Computed properties of Ga6NP5 (Pmm2)

This crystal was built from In6NP5 (Pmm2; itself made from InP by substitution) by replacing In by Ga.

Method
r2SCAN: meta-GGA DFT (our DFT code), gave the structure
G0W0@r2SCAN: many-body GW (VASP), at the r2SCAN geometry

Computing times, on virtual CPUs of a shared AMD EPYC server
Method | k-points | One run
r2SCAN (our DFT code) | 6×2×4 | 84 s on 1 CPU
r2SCAN+D3(BJ)-ATM (our DFT code) | 6×2×4 | 49 s on 1 CPU
v2-sregTM (VASP) | 6×2×4 | not given
B3PW91 (VASP) | 3×1×3 | not given
HSE06 (VASP) | 3×1×3 | not given
G0W0@r2SCAN (VASP) | 3×1×2 | not given
evGW0@PBEsol (VASP) | 3×1×2 | not given
One run is the wall time to compute the 12-atom cell from scratch, at fixed geometry with those k-points, plus any analysis of its bands, orbitals and charges, which differs between methods.

The G0W0@r2SCAN gap is rough, as its basis and k-mesh aren't fully converged. The formation energy's elemental references include orthorhombic P. For the thermal conductivity, force constants were fitted to randomly displaced supercells, with k-meshes of their own, for the phonons' Boltzmann equation with three-phonon, four-phonon and isotope scattering. The crystal is perfect, ordered and at its 0 K volume, and conduction and scattering by electrons are left out. With r2SCAN or PBEsol, half of about 90 measured crystals came within a fifth and nine in ten within a factor of 2, not counting the softest and most anharmonic, for which no value is given. A random alloy can conduct several times less than an ordered one, and tens of times less if its masses differ widely. A learned potential lacks long-range dipole forces, and is typically 10 to 25% from DFT.

Structure
data_Ga6NP5
_symmetry_space_group_name_H-M 'Pmm2'
_symmetry_Int_Tables_number 25
_cell_length_a 3.751
_cell_length_b 11.305
_cell_length_c 5.253
_cell_angle_alpha 90
_cell_angle_beta 90
_cell_angle_gamma 90
loop_
_atom_site_label
_atom_site_fract_x
_atom_site_fract_y
_atom_site_fract_z
N1 0.5 0 0.7402
P1 0 0.1534 0.2465
P2 0.5 0.3225 0.7509
P3 0 0.5 0.2547
Ga1 0 0.3284 0.0124
Ga2 0.5 0.1413 0.5157
Ga3 0 0 0.9413
Ga4 0.5 0.5 0.5128

Properties
Property | Method and value
Band gap (eV) | r2SCAN gives 0.51, G0W0@r2SCAN gives 1.01
Formation energy (eV/atom) | r2SCAN gives −0.443
Volume per atom (Å³) | r2SCAN gives 18.56
Mean lattice thermal conductivity at 300 K (W/(m K)) | r2SCAN gives 25.2

In r2SCAN the gap is nearly direct; the valence edge is mainly P p. The self-consistent evGW0@PBEsol in the program VASP gives a band gap of 0.92 eV. The tight-binding model GFN1-xTB disagrees on the volume per atom, giving 20.86 Å³. The hybrid B3PW91 in the program VASP disagrees on the band gap, giving 1.42 eV.

Stability
At 0 K, r2SCAN finds no imaginary vibration at the zone centre.